Mg6Pd2Cu (P-3m1)

This crystal was derived from Mg6Pd2Zn (P-3m1) by replacing Zn by Cu.

How was it computed?
The geometry is from r2SCAN (our DFT code, 500 eV cutoff) under symmetry constraints. Values from the hybrid HSE06 (our DFT code), PBEsol (our DFT code) and the machine-learned potential PET-MAD-S 1.6 follow a separate relaxation.

Computing times, on virtual CPUs of a shared AMD EPYC server
Method | k-points | One run
r2SCAN (our DFT code) | 9×9×4 | 48 s on 1 CPU
r2SCAN (VASP) | 9×9×4 | not given
PBEsol (our DFT code) | 9×9×4 | 43 s on 1 CPU
r2SCAN+SOC (our DFT code) | 9×9×4 | 58 s on 2 CPUs
TM (VASP) | 9×9×4 | not given
HSE06 (our DFT code) | 9×9×4 | 53 s on 8 CPUs
HISS (our DFT code) | 9×9×4 | 55 s on 8 CPUs
PET-MAD-S 1.6 | n/a | under 1 s on 1 CPU
One run is the wall time to compute the 9-atom cell from scratch, at fixed geometry with those k-points, plus any analysis of its bands, orbitals and charges, which differs between methods.

HSE06 tends to make a metal's bands too wide and its moments too large, so a GGA is often nearer to measurement. The density of states is a broadened average over interpolated bands, and can be 20% or more from the value at the Fermi level itself.

Where are the atoms?
The crystal is trigonal (P-3m1). Its primitive cell in POSCAR format:
Mg6Pd2Cu
1.0
4.5891 0 0
-2.2945 3.9743 0
0 0 8.5858
Mg Cu Pd
6 1 2
Direct
0 0 0.2979
0 0 0.7021
0.3333 0.6667 0.089
0.6667 0.3333 0.911
0.3333 0.6667 0.437
0.6667 0.3333 0.563
0 0 0
0.3333 0.6667 0.7583
0.6667 0.3333 0.2417

What does the calculation predict?
Formation energy (eV/atom): r2SCAN gives −0.340, HSE06 gives −0.415, PBEsol gives −0.327, PET-MAD-S 1.6 gives −0.343
Volume per atom (Å³): r2SCAN gives 17.40, HSE06 gives 17.68, PBEsol gives 17.24, PET-MAD-S 1.6 gives 17.41
Bulk modulus (GPa): PBEsol gives 67, PET-MAD-S 1.6 gives 62
Density of states at E_F (states/eV per atom): r2SCAN gives 0.34, HSE06 gives 0.31, PBEsol gives 0.36
Highest phonon at Γ (cm⁻¹): PBEsol gives 313, PET-MAD-S 1.6 gives 319

It has no band gap in r2SCAN. It has none in HSE06 or HISS either.

What is known of its stability?
At 0 K, PBEsol finds an imaginary vibration in a supercell of 162 atoms, which may only come from too few k-points.